Relaxed structures: Sr3CuPtO6

In Sr3CuPtO6, one Pt atom in 4 was replaced by In or Sb. All runs used one cell of 44 atoms, in which the atoms and the lattice relaxed.

Sr3CuPtO6 (C2/c), spin-polarized, not the ground state, relaxed in r2SCAN:
{"group": "C2/c", "cell": {"a": 9.346, "b": 9.743, "c": 6.687, "beta": 91.55}, "sites": [["Cu", "4e", 0, 0.3056, 0.75], ["O", "8f", 0.0557, 0.3382, 0.0358], ["O", "8f", 0.146, 0.072, 0.9289], ["O", "8f", 0.2091, 0.3134, 0.7151], ["Pt", "4c", 0.25, 0.25, 0], ["Sr", "4e", 0, 0.1007, 0.25], ["Sr", "8f", 0.1855, 0.4259, 0.3768]]}

Sr3CuPtO6 (C2/c), spin-polarized, not the ground state, relaxed in HSE06:
{"group": "C2/c", "cell": {"a": 9.327, "b": 9.736, "c": 6.681, "beta": 91.81}, "sites": [["Cu", "4e", 0, 0.3036, 0.75], ["O", "8f", 0.0565, 0.3376, 0.0357], ["O", "8f", 0.1468, 0.0726, 0.9301], ["O", "8f", 0.209, 0.3119, 0.7159], ["Pt", "4c", 0.25, 0.25, 0], ["Sr", "4e", 0, 0.1, 0.25], ["Sr", "8f", 0.1856, 0.425, 0.3774]]}

Sr3CuPtO6 (C2/c), spin-polarized, not the ground state, relaxed in HISS:
{"group": "C2/c", "cell": {"a": 9.271, "b": 9.706, "c": 6.655, "beta": 92.01}, "sites": [["Cu", "4e", 0, 0.3035, 0.75], ["O", "8f", 0.0569, 0.3377, 0.0353], ["O", "8f", 0.1464, 0.0739, 0.9293], ["O", "8f", 0.2093, 0.3121, 0.7167], ["Pt", "4c", 0.25, 0.25, 0], ["Sr", "4e", 0, 0.1004, 0.25], ["Sr", "8f", 0.1857, 0.4247, 0.3781]]}

In substituting for Pt in Sr3CuPtO6 (C2/c), 1 in 4, spin-polarized, not the ground state, relaxed in r2SCAN:
{"group": "P-1", "cell": {"a": 9.392, "b": 9.413, "c": 9.458, "alpha": 62.73, "beta": 61.6, "gamma": 61.83}, "sites": [["Cu", "2i", 0.1254, 0.5646, 0.185], ["Cu", "2i", 0.3754, 0.9311, 0.3197], ["In", "1c", 0, 0.5, 0], ["O", "2i", 0.0421, 0.6772, 0.3555], ["O", "2i", 0.0705, 0.7241, 0.8421], ["O", "2i", 0.1024, 0.4113, 0.7856], ["O", "2i", 0.1534, 0.9527, 0.3307], ["O", "2i", 0.1817, 0.892, 0.0398], ["O", "2i", 0.2243, 0.3921, 0.0738], ["O", "2i", 0.2869, 0.1006, 0.4358], ["O", "2i", 0.3201, 0.6064, 0.4612], ["O", "2i", 0.3486, 0.544, 0.1727], ["O", "2i", 0.4021, 0.075, 0.707], ["O", "2i", 0.4356, 0.786, 0.6407], ["O", "2i", 0.4618, 0.8206, 0.1461], ["Pt", "1f", 0.5, 0, 0.5], ["Pt", "2i", 0.2515, 0.7489, 0.2508], ["Sr", "2i", 0.0028, 0.2356, 0.3879], ["Sr", "2i", 0.1258, 0.976, 0.7748], ["Sr", "2i", 0.2466, 0.3624, 0.512], ["Sr", "2i", 0.2529, 0.1341, 0.9889], ["Sr", "2i", 0.3744, 0.5292, 0.722], ["Sr", "2i", 0.4989, 0.7373, 0.8872]]}

In substituting for Pt in Sr3CuPtO6 (C2/c), 1 in 4, spin-polarized, not the ground state, relaxed in PBEsol:
{"group": "P-1", "cell": {"a": 9.371, "b": 9.375, "c": 9.423, "alpha": 62.44, "beta": 61.24, "gamma": 61.48}, "sites": [["Cu", "2i", 0.1251, 0.5643, 0.1853], ["Cu", "2i", 0.3755, 0.9317, 0.3192], ["In", "1c", 0, 0.5, 0], ["O", "2i", 0.0414, 0.6781, 0.3559], ["O", "2i", 0.0705, 0.7261, 0.8402], ["O", "2i", 0.1039, 0.4104, 0.7848], ["O", "2i", 0.1541, 0.9535, 0.3305], ["O", "2i", 0.1821, 0.8933, 0.0389], ["O", "2i", 0.2256, 0.3903, 0.0736], ["O", "2i", 0.2867, 0.1003, 0.4364], ["O", "2i", 0.3193, 0.6055, 0.4622], ["O", "2i", 0.3486, 0.5439, 0.1727], ["O", "2i", 0.4026, 0.0743, 0.7075], ["O", "2i", 0.4362, 0.785, 0.6416], ["O", "2i", 0.462, 0.8204, 0.1464], ["Pt", "1f", 0.5, 0, 0.5], ["Pt", "2i", 0.2514, 0.7491, 0.2508], ["Sr", "2i", 0.0037, 0.2357, 0.3873], ["Sr", "2i", 0.1261, 0.9751, 0.7764], ["Sr", "2i", 0.2455, 0.3634, 0.5113], ["Sr", "2i", 0.2537, 0.1341, 0.9888], ["Sr", "2i", 0.3741, 0.5307, 0.7204], ["Sr", "2i", 0.4993, 0.7367, 0.8871]]}

In substituting for Pt in Sr3CuPtO6 (C2/c), 1 in 4, spin-polarized, not the ground state, relaxed in HISS:
{"group": "P-1", "cell": {"a": 9.292, "b": 9.326, "c": 9.429, "alpha": 62.81, "beta": 62.14, "gamma": 62.29}, "sites": [["Cu", "2i", 0.1255, 0.5651, 0.1836], ["Cu", "2i", 0.3755, 0.9303, 0.3189], ["In", "1c", 0, 0.5, 0], ["O", "2i", 0.0439, 0.6757, 0.3595], ["O", "2i", 0.0812, 0.7203, 0.842], ["O", "2i", 0.1072, 0.4088, 0.789], ["O", "2i", 0.1526, 0.9521, 0.3299], ["O", "2i", 0.1817, 0.8889, 0.0427], ["O", "2i", 0.2202, 0.3817, 0.0825], ["O", "2i", 0.2895, 0.0964, 0.4411], ["O", "2i", 0.3216, 0.61, 0.4602], ["O", "2i", 0.3531, 0.5434, 0.1754], ["O", "2i", 0.4016, 0.075, 0.703], ["O", "2i", 0.443, 0.7942, 0.6352], ["O", "2i", 0.461, 0.8219, 0.1454], ["Pt", "1f", 0.5, 0, 0.5], ["Pt", "2i", 0.252, 0.7485, 0.2521], ["Sr", "2i", 0.0025, 0.2335, 0.3859], ["Sr", "2i", 0.1202, 0.9808, 0.779], ["Sr", "2i", 0.239, 0.368, 0.5157], ["Sr", "2i", 0.2529, 0.1359, 0.9871], ["Sr", "2i", 0.375, 0.5231, 0.723], ["Sr", "2i", 0.4984, 0.7319, 0.8943]]}

Sb substituting for Pt in Sr3CuPtO6 (C2/c), 1 in 4, spin-polarized, not the ground state, relaxed in r2SCAN:
{"group": "P-1", "cell": {"a": 9.354, "b": 9.428, "c": 9.458, "alpha": 62.27, "beta": 61.67, "gamma": 61.77}, "sites": [["Cu", "2i", 0.1246, 0.5697, 0.1827], ["Cu", "2i", 0.3738, 0.9315, 0.32], ["O", "2i", 0.0373, 0.6789, 0.3614], ["O", "2i", 0.0658, 0.7078, 0.8566], ["O", "2i", 0.1122, 0.4161, 0.8006], ["O", "2i", 0.1452, 0.9575, 0.3266], ["O", "2i", 0.18, 0.8881, 0.0376], ["O", "2i", 0.213, 0.3909, 0.0631], ["O", "2i", 0.2879, 0.1072, 0.4302], ["O", "2i", 0.3172, 0.6101, 0.4638], ["O", "2i", 0.3565, 0.5431, 0.1742], ["O", "2i", 0.3978, 0.077, 0.7058], ["O", "2i", 0.43, 0.7872, 0.6419], ["O", "2i", 0.4601, 0.8225, 0.1421], ["Pt", "1f", 0.5, 0, 0.5], ["Pt", "2i", 0.2492, 0.7498, 0.2505], ["Sb", "1c", 0, 0.5, 0], ["Sr", "2i", 0.0036, 0.2319, 0.3926], ["Sr", "2i", 0.1253, 0.9754, 0.7746], ["Sr", "2i", 0.2449, 0.3643, 0.5148], ["Sr", "2i", 0.2635, 0.1236, 0.9875], ["Sr", "2i", 0.3835, 0.5222, 0.7199], ["Sr", "2i", 0.4953, 0.2666, 0.1149]]}

Sb substituting for Pt in Sr3CuPtO6 (C2/c), 1 in 4, spin-polarized, not the ground state, relaxed in PBEsol:
{"group": "P-1", "cell": {"a": 9.322, "b": 9.39, "c": 9.423, "alpha": 62.03, "beta": 61.36, "gamma": 61.49}, "sites": [["Cu", "2i", 0.1242, 0.5678, 0.1837], ["Cu", "2i", 0.374, 0.9323, 0.319], ["O", "2i", 0.0373, 0.6783, 0.3607], ["O", "2i", 0.0657, 0.7099, 0.8536], ["O", "2i", 0.1128, 0.4145, 0.7995], ["O", "2i", 0.1444, 0.9576, 0.3258], ["O", "2i", 0.1802, 0.8884, 0.0369], ["O", "2i", 0.215, 0.3911, 0.0631], ["O", "2i", 0.2875, 0.1085, 0.4307], ["O", "2i", 0.3165, 0.609, 0.4643], ["O", "2i", 0.3555, 0.5422, 0.1744], ["O", "2i", 0.3967, 0.0758, 0.7068], ["O", "2i", 0.4303, 0.7865, 0.6418], ["O", "2i", 0.4605, 0.8214, 0.1412], ["Pt", "1f", 0.5, 0, 0.5], ["Pt", "2i", 0.2491, 0.7494, 0.2502], ["Sb", "1c", 0, 0.5, 0], ["Sr", "2i", 0.0049, 0.2304, 0.3933], ["Sr", "2i", 0.1254, 0.9748, 0.7758], ["Sr", "2i", 0.2444, 0.3639, 0.5151], ["Sr", "2i", 0.2652, 0.1224, 0.9875], ["Sr", "2i", 0.3835, 0.5238, 0.718], ["Sr", "2i", 0.4951, 0.2661, 0.1158]]}

Sb substituting for Pt in Sr3CuPtO6 (C2/c), 1 in 4, spin-polarized, not the ground state, relaxed in HSE06:
{"group": "P-1", "cell": {"a": 9.347, "b": 9.413, "c": 9.442, "alpha": 62.28, "beta": 61.76, "gamma": 61.85}, "sites": [["Cu", "2i", 0.1247, 0.5734, 0.1803], ["Cu", "2i", 0.3738, 0.93, 0.3219], ["O", "2i", 0.038, 0.6805, 0.3638], ["O", "2i", 0.0669, 0.7072, 0.8567], ["O", "2i", 0.1127, 0.4161, 0.8015], ["O", "2i", 0.1472, 0.9562, 0.3285], ["O", "2i", 0.1805, 0.8892, 0.0391], ["O", "2i", 0.2124, 0.3888, 0.063], ["O", "2i", 0.2891, 0.1044, 0.4308], ["O", "2i", 0.3177, 0.6104, 0.4629], ["O", "2i", 0.3584, 0.5453, 0.174], ["O", "2i", 0.3999, 0.079, 0.703], ["O", "2i", 0.4305, 0.7884, 0.6432], ["O", "2i", 0.4588, 0.824, 0.1438], ["Pt", "1f", 0.5, 0, 0.5], ["Pt", "2i", 0.2496, 0.7505, 0.2513], ["Sb", "1c", 0, 0.5, 0], ["Sr", "2i", 0.0037, 0.232, 0.392], ["Sr", "2i", 0.1254, 0.9747, 0.7758], ["Sr", "2i", 0.2433, 0.3656, 0.5147], ["Sr", "2i", 0.2633, 0.1251, 0.9857], ["Sr", "2i", 0.3834, 0.5229, 0.7196], ["Sr", "2i", 0.4948, 0.2693, 0.1134]]}

Sb substituting for Pt in Sr3CuPtO6 (C2/c), 1 in 4, spin-polarized, not the ground state, relaxed in HISS:
{"group": "P-1", "cell": {"a": 9.291, "b": 9.363, "c": 9.391, "alpha": 62.41, "beta": 61.91, "gamma": 62.01}, "sites": [["Cu", "2i", 0.1249, 0.5743, 0.1798], ["Cu", "2i", 0.3739, 0.9297, 0.3221], ["O", "2i", 0.0386, 0.6806, 0.3639], ["O", "2i", 0.0665, 0.7063, 0.8588], ["O", "2i", 0.1121, 0.4174, 0.8017], ["O", "2i", 0.1476, 0.956, 0.3279], ["O", "2i", 0.1807, 0.8876, 0.0399], ["O", "2i", 0.2114, 0.3891, 0.0631], ["O", "2i", 0.2899, 0.1045, 0.4303], ["O", "2i", 0.3177, 0.6123, 0.462], ["O", "2i", 0.3587, 0.5455, 0.1747], ["O", "2i", 0.4001, 0.0788, 0.7025], ["O", "2i", 0.4304, 0.7895, 0.6418], ["O", "2i", 0.4583, 0.8242, 0.1438], ["Pt", "1f", 0.5, 0, 0.5], ["Pt", "2i", 0.2497, 0.7506, 0.2513], ["Sb", "1c", 0, 0.5, 0], ["Sr", "2i", 0.0042, 0.2318, 0.3914], ["Sr", "2i", 0.1252, 0.9752, 0.7754], ["Sr", "2i", 0.2431, 0.3658, 0.5151], ["Sr", "2i", 0.2629, 0.1258, 0.9849], ["Sr", "2i", 0.383, 0.5229, 0.7201], ["Sr", "2i", 0.4946, 0.2698, 0.1133]]}
